Relaxed structures: V6PtGa

In V6PtGa, one Ga atom in 4 was replaced by Al, Zn or Sn. All runs used one cell of 32 atoms, in which the atoms and the lattice relaxed.

V6PtGa (Pm-3), relaxed in r2SCAN+SOC:
{"group": "Pm-3", "cell": {"a": 4.767}, "sites": [["Ga", "1b", 0.5, 0.5, 0.5], ["Pt", "1a", 0, 0, 0], ["V", "6f", 0, 0.5, 0.248]]}

V6PtGa (Pm-3), relaxed in HSE06:
{"group": "Pm-3", "cell": {"a": 4.749}, "sites": [["Ga", "1b", 0.5, 0.5, 0.5], ["Pt", "1a", 0, 0, 0], ["V", "6f", 0, 0.5, 0.2473]]}

Al substituting for Ga in V6PtGa (Pm-3), 1 in 4, relaxed in r2SCAN:
{"group": "Im-3", "cell": {"a": 9.542}, "sites": [["Al", "2a", 0, 0, 0], ["Ga", "6b", 0, 0, 0.5], ["Pt", "8c", 0.25, 0.25, 0.25], ["V", "24g", 0, 0.1262, 0.2493], ["V", "24g", 0, 0.3744, 0.2499]]}

Al substituting for Ga in V6PtGa (Pm-3), 1 in 4, relaxed in PBEsol:
{"group": "Im-3", "cell": {"a": 9.483}, "sites": [["Al", "2a", 0, 0, 0], ["Ga", "6b", 0, 0, 0.5], ["Pt", "8c", 0.25, 0.25, 0.25], ["V", "24g", 0, 0.1261, 0.2495], ["V", "24g", 0, 0.3745, 0.2498]]}

Al substituting for Ga in V6PtGa (Pm-3), 1 in 4, relaxed in r2SCAN+SOC:
{"group": "Im-3", "cell": {"a": 9.538}, "sites": [["Al", "2a", 0, 0, 0], ["Ga", "6b", 0, 0, 0.5], ["Pt", "8c", 0.25, 0.25, 0.25], ["V", "24g", 0, 0.1263, 0.2493], ["V", "24g", 0, 0.3743, 0.2499]]}

Al substituting for Ga in V6PtGa (Pm-3), 1 in 4, relaxed in HSE06:
{"group": "Im-3", "cell": {"a": 9.499}, "sites": [["Al", "2a", 0, 0, 0], ["Ga", "6b", 0, 0, 0.5], ["Pt", "8c", 0.25, 0.25, 0.25], ["V", "24g", 0, 0.1265, 0.2492], ["V", "24g", 0, 0.374, 0.25]]}

Zn substituting for Ga in V6PtGa (Pm-3), 1 in 4, relaxed in r2SCAN:
{"group": "Im-3", "cell": {"a": 9.533}, "sites": [["Ga", "6b", 0, 0, 0.5], ["Pt", "8c", 0.25, 0.25, 0.25], ["V", "24g", 0, 0.1252, 0.2509], ["V", "24g", 0, 0.3735, 0.2497], ["Zn", "2a", 0, 0, 0]]}

Zn substituting for Ga in V6PtGa (Pm-3), 1 in 4, relaxed in PBEsol:
{"group": "Im-3", "cell": {"a": 9.474}, "sites": [["Ga", "6b", 0, 0, 0.5], ["Pt", "8c", 0.25, 0.25, 0.25], ["V", "24g", 0, 0.1253, 0.251], ["V", "24g", 0, 0.3734, 0.2497], ["Zn", "2a", 0, 0, 0]]}

Zn substituting for Ga in V6PtGa (Pm-3), 1 in 4, relaxed in r2SCAN+SOC:
{"group": "Im-3", "cell": {"a": 9.529}, "sites": [["Ga", "6b", 0, 0, 0.5], ["Pt", "8c", 0.25, 0.25, 0.25], ["V", "24g", 0, 0.1253, 0.2509], ["V", "24g", 0, 0.3735, 0.2497], ["Zn", "2a", 0, 0, 0]]}

Zn substituting for Ga in V6PtGa (Pm-3), 1 in 4, relaxed in HSE06:
{"group": "Im-3", "cell": {"a": 9.493}, "sites": [["Ga", "6b", 0, 0, 0.5], ["Pt", "8c", 0.25, 0.25, 0.25], ["V", "24g", 0, 0.1256, 0.2513], ["V", "24g", 0, 0.3733, 0.2496], ["Zn", "2a", 0, 0, 0]]}

Sn substituting for Ga in V6PtGa (Pm-3), 1 in 4, relaxed in r2SCAN:
{"group": "Im-3", "cell": {"a": 9.582}, "sites": [["Ga", "6b", 0, 0, 0.5], ["Pt", "8c", 0.25, 0.25, 0.25], ["Sn", "2a", 0, 0, 0], ["V", "24g", 0, 0.1282, 0.2572], ["V", "24g", 0, 0.3745, 0.2496]]}

Sn substituting for Ga in V6PtGa (Pm-3), 1 in 4, relaxed in PBEsol:
{"group": "Im-3", "cell": {"a": 9.523}, "sites": [["Ga", "6b", 0, 0, 0.5], ["Pt", "8c", 0.25, 0.25, 0.25], ["Sn", "2a", 0, 0, 0], ["V", "24g", 0, 0.1282, 0.2575], ["V", "24g", 0, 0.3744, 0.2494]]}

Sn substituting for Ga in V6PtGa (Pm-3), 1 in 4, relaxed in r2SCAN+SOC:
{"group": "Im-3", "cell": {"a": 9.579}, "sites": [["Ga", "6b", 0, 0, 0.5], ["Pt", "8c", 0.25, 0.25, 0.25], ["Sn", "2a", 0, 0, 0], ["V", "24g", 0, 0.1282, 0.2571], ["V", "24g", 0, 0.3744, 0.2496]]}

Sn substituting for Ga in V6PtGa (Pm-3), 1 in 4, relaxed in HSE06:
{"group": "Im-3", "cell": {"a": 9.541}, "sites": [["Ga", "6b", 0, 0, 0.5], ["Pt", "8c", 0.25, 0.25, 0.25], ["Sn", "2a", 0, 0, 0], ["V", "24g", 0, 0.1286, 0.2563], ["V", "24g", 0, 0.3739, 0.2498]]}
